Relaxed structures: GeSiCSn

One point defect at a time was put into GeSiCSn: Sn-on-Ge antisite; Sn vacancy. The perfect cell has 32 atoms. Its lattice was held, and the atoms relaxed.

GeSiCSn (Pmn21), relaxed in PBEsol (GPAW):
{"group": "Pmn2_1", "cell": {"a": 3.731, "b": 7.408, "c": 5.275}, "sites": [["C", "2a", 0, 0.3818, 0.9711], ["Ge", "2a", 0, 0.8829, 0.0275], ["Si", "2a", 0, 0.1609, 0.7947], ["Sn", "2a", 0, 0.6119, 0.7066]]}

A neutral Sn-on-Ge antisite in GeSiCSn (Pmn21), 32-atom cell, relaxed in PBEsol (GPAW):
32
Lattice="0 7.4083 5.2753 0 -7.4083 5.2753 7.4625 0 -5.2753" pbc="T T T"
Ge 5.62 -0.874 -2.495
Sn 7.457 2.879 -1.551
Si 3.818 -1.201 -1.015
C 7.452 -2.849 -0.169
C 3.752 -2.849 -0.125
C 7.442 4.559 -0.125
Ge 7.444 0.875 0.121
Ge 7.453 -6.535 0.158
Ge 3.741 0.873 0.158
Sn 5.61 -2.891 1.101
Sn 1.866 -2.836 1.085
Sn 5.584 4.517 1.101
Si 5.594 -6.214 1.568
Si 1.866 1.179 1.565
Si 5.6 1.194 1.569
C 5.596 -4.583 2.492
C 1.866 -4.525 2.476
C 1.866 2.812 2.487
C 5.598 2.826 2.492
Ge 1.866 -0.86 2.793
Ge 5.573 -0.874 2.781
Sn -0.001 -4.541 3.713
Sn 3.732 -4.541 3.713
Sn 3.737 2.879 3.724
Si 0.008 -1.203 4.197
Si 3.723 -1.203 4.197
Si 7.376 -1.201 4.26
C 3.741 -2.849 5.107
Ge 3.75 0.875 5.396
Sn 1.866 -2.946 6.309
Si 1.866 1.311 6.742
Sn 1.866 -0.834 8.031

A neutral Sn vacancy in GeSiCSn (Pmn21), 32-atom cell, spin-polarized, relaxed in PBEsol (GPAW) (doubtful: the result may have an error that comes from the set-up or the analysis):
31
Lattice="0 7.4083 5.2753 0 -7.4083 5.2753 7.4625 0 -5.2753" pbc="T T T"
Ge 5.568 -0.846 -2.486
Sn 7.449 -4.502 -1.53
Sn 7.461 2.92 -1.541
Si 3.658 -1.197 -1.097
C 7.151 -2.774 -0.323
C 3.701 -2.805 -0.133
Ge 3.705 0.874 0.122
Sn 1.866 -2.922 1.096
Sn 5.566 -2.854 1.102
Sn 5.628 4.555 1.102
Si 5.627 -6.212 1.559
Si 1.866 1.245 1.579
Si 5.567 1.196 1.559
C 1.866 -4.605 2.521
C 5.616 -4.584 2.474
C 5.578 2.824 2.474
Ge 1.866 -0.88 2.735
C 1.866 2.702 2.701
Ge 5.625 -0.846 2.789
Sn 3.745 -4.502 3.746
Sn 3.733 2.92 3.734
Si 0.034 -1.154 4.255
Si 3.697 -1.154 4.255
C 4.043 -2.774 4.952
C 0.03 4.604 5.142
Ge 0.027 -6.534 5.398
Ge 0.007 0.897 5.464
Ge 3.724 0.897 5.464
Si 1.866 1.117 6.927
Ge 1.866 -1.167 7.823
Si 0.074 -1.197 9.454
